Pt2NiAl4 (R-3m)

The starting structure is a calculated one from the Alexandria database (agm006003116).

How was it computed?
Our DFT code relaxed the cell in r2SCAN, with our DFT code's soft PAW datasets, plane waves to 500 eV, Gaussian smearing of 0.1 eV. A copy was also relaxed with the hybrid HSE06 (our DFT code) and PBEsol (our DFT code).

Computing times, on virtual CPUs of a shared AMD EPYC server
Method | k-points | One run
r2SCAN (our DFT code) | 10×10×10 | 43 s on 1 CPU
r2SCAN (VASP) | 10×10×10 | not given
PBEsol (our DFT code) | 10×10×10 | 30 s on 1 CPU
LAK (VASP) | 10×10×10 | not given
HSE06 (our DFT code) | 8×8×8 | 43 s on 6 CPUs
PBEsol+DMFT (w2dynamics) | 10×10×10 | not given
One run is the wall time to compute the 7-atom cell from scratch, at fixed geometry with those k-points, plus any analysis of its bands, orbitals and charges, which differs between methods. DMFT's k-points and times are for primitive cells, which can have fewer atoms, and one run covers its bands and all the iterations of its loop.

The properties listed below are for a state with no moment on Ni. HSE06 tends to make a metal's bands too wide and its moments too large, so a GGA is often nearer to measurement. The density of states is a broadened average over interpolated bands, and can be 20% or more from the value at the Fermi level itself.

Where are the atoms?
The crystal is trigonal (R-3m). Its primitive cell in POSCAR format:
Pt2NiAl4
1.0
-4.1921 0 0
2.096 -3.6304 0
2.096 1.2101 6.7936
Al Ni Pt
4 1 2
Direct
0.255 0.1275 0.3824
0.745 0.8725 0.6176
0.7558 0.3779 0.1337
0.2442 0.6221 0.8663
0 0 0
0.5029 0.2514 0.7543
0.4971 0.7486 0.2457

What is known of its stability?
At 0 K, PBEsol finds no imaginary vibration at the zone centre, though HSE06 finds it unstable against strain.

What does the calculation predict?
Formation energy (eV/atom): r2SCAN gives −0.948, HSE06 gives −1.013, PBEsol gives −0.882
Volume per atom (Å³): r2SCAN gives 14.77, HSE06 gives 14.75, PBEsol gives 14.71
Bulk modulus (GPa): r2SCAN gives 167, PBEsol gives 164
Density of states at E_F (states/eV per atom): r2SCAN gives 0.39, HSE06 gives 0.31, PBEsol gives 0.41

It has no band gap in r2SCAN. It has none in HSE06 either. RPA@r2SCAN in the program VASP has no result, as it didn't converge within the allowed steps. The force field EAM has no result, as it relaxes the crystal to another structure. Dynamical mean-field theory (PBEsol+DMFT in w2dynamics; U = 8.5 eV and J = 0.93 eV on Ni d) describes the paramagnet at 600 K. Such results depend on U and J. The paramagnet is a Fermi liquid. It has a mass enhancement of 1.1 and no large unscreened d moment.